Gd2Au6Zn3 (R-3c)

The starting structure is that of Sr2Au6Zn3 (R-3c), with Sr replaced by Gd.

VASP relaxed the atoms and the lattice in PBE+U, with PBE PAW potentials (Zn, Gd, Au), a 520 eV cutoff, Gaussian smearing of 0.1 eV, U = 6 eV on Gd f and 4×4×4 k-points along the computed cell's own vectors. The spins are collinear and spin–orbit coupling is left out, so no moment has an orbital part. An atom's moment is the part within a sphere round it, so the atoms' moments needn't add up to the cell's. In a test, a search of spin orders like the one below ended with antiparallel spins for three in four known antiferromagnets, and with parallel ones for seven in eight ferromagnets.

Computing times, on virtual CPUs of a shared Intel Xeon server
Method | k-points | Work | Runs | Total CPU time
PBE+U (VASP) | 4×4×4 | 1 cell of 22 atoms, relaxed | 6 | 14 h
A total includes any relaxation, mostly from another method's geometry, and further runs for band edges, spin states, other properties or references, whose cells and meshes can differ.

The PBE+U formation energy is against the pure elements, each relaxed by the same method, and has no fitted corrections. In a test on known compounds, such values lay typically 0.05 eV per atom from measured enthalpies, and over 0.18 in one case of ten. It doesn't show whether the crystal is stable against other compounds.

The crystal is trigonal (R-3c). Its 22-atom cell in POSCAR format:
Gd2Au6Zn3
1.0
4.1185 2.3778 7.4557
-4.1185 2.3778 7.4557
0 -4.7557 7.4557
Zn Gd Au
6 4 12
Direct
0.5517 0.75 0.9483
0.9483 0.5517 0.75
0.75 0.9483 0.5517
0.4483 0.25 0.0517
0.0517 0.4483 0.25
0.25 0.0517 0.4483
0.9077 0.9077 0.9077
0.4077 0.4077 0.4077
0.0923 0.0923 0.0923
0.5923 0.5923 0.5923
0.4924 0.8598 0.2042
0.2042 0.4924 0.8598
0.8598 0.2042 0.4924
0.7042 0.3598 0.9924
0.9924 0.7042 0.3598
0.3598 0.9924 0.7042
0.5076 0.1402 0.7958
0.7958 0.5076 0.1402
0.1402 0.7958 0.5076
0.2958 0.6402 0.0076
0.0076 0.2958 0.6402
0.6402 0.0076 0.2958

Spin moments in μB, in the same order of atoms:
PBE+U: 0.00 0.00 0.00 0.00 0.00 0.00 6.95 6.95 6.95 6.95 0.00 0.00 0.00 0.00 0.00 0.00 0.00 0.00 0.00 0.00 0.00 0.00

Net spin moment of the 22-atom cell: PBE+U gives 29.51 μB
Formation energy: PBE+U gives −0.542 eV/atom
Volume: PBE+U gives 19.91 Å³ per atom

In PBE+U the state given has parallel spins, and no gap or one of under 0.1 eV. Its spins started with sizes of 7 μB on Gd. The crystal was first relaxed from a start with parallel spins, and two other patterns of signs were then tried at that geometry. The first state is the one given. The nearest other had antiparallel spins that cancel, and lay 7 meV per atom of Gd above it. So small a difference leaves the true order open. The relaxation kept the symmetry of the atoms and their starting spins. Any distortions of under 0.02 Å were then averaged out.